Relaxed structures: Y4NiPd15P8

A second Ni atom was put on Pd sites at different distances from the first, in Ni-doped YPd4P2. All runs used one cell of 28 atoms, in which the atoms and the lattice relaxed.

Y4NiPd15P8 (C2), relaxed in r2SCAN:
{"group": "C2", "cell": {"a": 9.258, "b": 13.041, "c": 8.16, "beta": 116.12}, "sites": [["Ni", "2b", 0, 0.9234, 0.5], ["P", "2a", 0, 0.1638, 0], ["P", "2a", 0, 0.3331, 0], ["P", "2b", 0, 0.1638, 0.5], ["P", "2b", 0, 0.3332, 0.5], ["P", "4c", 0, 0.8396, 0.7368], ["P", "4c", 0.0014, 0.6676, 0.2526], ["Pd", "2a", 0, 0.5777, 0], ["Pd", "2a", 0, 0.9217, 0], ["Pd", "2b", 0, 0.5755, 0.5], ["Pd", "4c", 0.0001, 0.0725, 0.2518], ["Pd", "4c", 0.0014, 0.4243, 0.751], ["Pd", "4c", 0.2483, 0.0776, 0.6247], ["Pd", "4c", 0.2496, 0.5797, 0.8755], ["Pd", "4c", 0.2496, 0.4209, 0.1271], ["Pd", "4c", 0.2497, 0.4211, 0.6224], ["Y", "4c", 0.2487, 0.7502, 0.624], ["Y", "4c", 0.2497, 0.7503, 0.1253]]}

Y4NiPd15P8 (C2), relaxed in PBEsol:
{"group": "C2", "cell": {"a": 9.141, "b": 13.024, "c": 8.079, "beta": 116.21}, "sites": [["Ni", "2b", 0, 0.9243, 0.5], ["P", "2a", 0, 0.1639, 0], ["P", "2a", 0, 0.3333, 0], ["P", "2b", 0, 0.1641, 0.5], ["P", "2b", 0, 0.3335, 0.5], ["P", "4c", 0, 0.839, 0.7376], ["P", "4c", 0.0012, 0.6673, 0.2521], ["Pd", "2a", 0, 0.5769, 0], ["Pd", "2a", 0, 0.9221, 0], ["Pd", "2b", 0, 0.5752, 0.5], ["Pd", "4c", 0.0001, 0.0725, 0.2516], ["Pd", "4c", 0.0014, 0.4246, 0.7509], ["Pd", "4c", 0.2484, 0.0768, 0.6247], ["Pd", "4c", 0.2496, 0.5787, 0.8754], ["Pd", "4c", 0.2498, 0.4218, 0.1273], ["Pd", "4c", 0.2499, 0.422, 0.6224], ["Y", "4c", 0.2484, 0.7504, 0.6239], ["Y", "4c", 0.2498, 0.7503, 0.1253]]}

Y2NiPd7P4 (P-1), close pair, relaxed in r2SCAN:
{"group": "P-1", "cell": {"a": 7.965, "b": 7.966, "c": 8.102, "alpha": 104.71, "beta": 104.71, "gamma": 108.92}, "sites": [["Ni", "2i", 0.0722, 0.4273, 0.8761], ["P", "2i", 0.158, 0.3422, 0.1116], ["P", "2i", 0.1586, 0.3415, 0.6385], ["P", "2i", 0.3291, 0.1675, 0.1223], ["P", "2i", 0.3325, 0.1705, 0.6276], ["Pd", "2i", 0.0749, 0.4251, 0.3732], ["Pd", "2i", 0.1714, 0.8246, 0.002], ["Pd", "2i", 0.1717, 0.8303, 0.498], ["Pd", "2i", 0.3254, 0.6714, 0.2476], ["Pd", "2i", 0.3301, 0.6718, 0.7518], ["Pd", "2i", 0.4233, 0.0743, 0.8743], ["Pd", "2i", 0.4235, 0.0787, 0.3757], ["Y", "1e", 0.5, 0.5, 0], ["Y", "1h", 0.5, 0.5, 0.5], ["Y", "2i", 0.0008, 0.0006, 0.7512]]}

Y2NiPd7P4 (P-1), close pair, relaxed in PBEsol:
{"group": "P-1", "cell": {"a": 7.93, "b": 7.93, "c": 8.021, "alpha": 104.63, "beta": 104.64, "gamma": 109.66}, "sites": [["Ni", "2i", 0.0721, 0.9275, 0.8759], ["P", "2i", 0.1593, 0.8409, 0.1124], ["P", "2i", 0.1594, 0.8406, 0.6375], ["P", "2i", 0.3299, 0.6671, 0.1229], ["P", "2i", 0.3327, 0.6699, 0.6271], ["Pd", "2i", 0.0748, 0.9251, 0.3734], ["Pd", "2i", 0.1719, 0.324, 0.002], ["Pd", "2i", 0.1724, 0.329, 0.4977], ["Pd", "2i", 0.3247, 0.172, 0.2472], ["Pd", "2i", 0.3288, 0.1724, 0.7521], ["Pd", "2i", 0.4235, 0.574, 0.8743], ["Pd", "2i", 0.4244, 0.578, 0.3758], ["Y", "1d", 0.5, 0, 0], ["Y", "1f", 0.5, 0, 0.5], ["Y", "2i", 0.001, 0.5011, 0.7512]]}

Y2NiPd7P4 (C2), middle pair, relaxed in r2SCAN:
{"group": "C2", "cell": {"a": 9.254, "b": 13.013, "c": 4.037, "beta": 115.85}, "sites": [["Ni", "2a", 0, 0.4218, 0], ["P", "2a", 0, 0.6625, 0], ["P", "2a", 0, 0.8316, 0], ["P", "2b", 0, 0.1692, 0.5], ["P", "2b", 0, 0.3442, 0.5], ["Pd", "2a", 0, 0.0769, 0], ["Pd", "2b", 0, 0.5691, 0.5], ["Pd", "2b", 0, 0.9244, 0.5], ["Pd", "4c", 0.2484, 0.5779, 0.2485], ["Pd", "4c", 0.2489, 0.9214, 0.2487], ["Y", "4c", 0.2472, 0.2509, 0.2472]]}

Y2NiPd7P4 (C2), middle pair, relaxed in PBEsol:
{"group": "C2", "cell": {"a": 9.133, "b": 12.998, "c": 4.001, "beta": 115.96}, "sites": [["Ni", "2a", 0, 0.4225, 0], ["P", "2a", 0, 0.6628, 0], ["P", "2a", 0, 0.832, 0], ["P", "2b", 0, 0.1689, 0.5], ["P", "2b", 0, 0.343, 0.5], ["Pd", "2a", 0, 0.0763, 0], ["Pd", "2b", 0, 0.5696, 0.5], ["Pd", "2b", 0, 0.9246, 0.5], ["Pd", "4c", 0.2487, 0.577, 0.2487], ["Pd", "4c", 0.2493, 0.9222, 0.2492], ["Y", "4c", 0.2471, 0.2509, 0.2471]]}

Y2NiPd7P4 (C2/m), far pair, relaxed in r2SCAN:
{"group": "C2/m", "cell": {"a": 9.259, "b": 12.965, "c": 8.102, "beta": 115.89}, "sites": [["Ni", "4h", 0, 0.326, 0.5], ["P", "4g", 0, 0.085, 0], ["P", "4h", 0, 0.0849, 0.5], ["P", "8j", 0.0015, 0.412, 0.2653], ["Pd", "4g", 0, 0.3302, 0], ["Pd", "8j", 0.0013, 0.1779, 0.749], ["Pd", "8j", 0.2478, 0.1729, 0.6222], ["Pd", "8j", 0.25, 0.3294, 0.8729], ["Y", "4i", 0.2477, 0.5, 0.6232], ["Y", "4i", 0.2495, 0.5, 0.1257]]}

Y2NiPd7P4 (C2/m), far pair, relaxed in PBEsol:
{"group": "C2/m", "cell": {"a": 9.136, "b": 12.963, "c": 8.021, "beta": 116.0}, "sites": [["Ni", "4h", 0, 0.3253, 0.5], ["P", "4g", 0, 0.0849, 0], ["P", "4h", 0, 0.0848, 0.5], ["P", "8j", 0.0013, 0.4126, 0.2641], ["Pd", "4g", 0, 0.3292, 0], ["Pd", "8j", 0.0012, 0.1777, 0.7492], ["Pd", "8j", 0.2483, 0.1735, 0.6223], ["Pd", "8j", 0.2498, 0.3284, 0.8727], ["Y", "4i", 0.247, 0.5, 0.623], ["Y", "4i", 0.2496, 0.5, 0.1255]]}
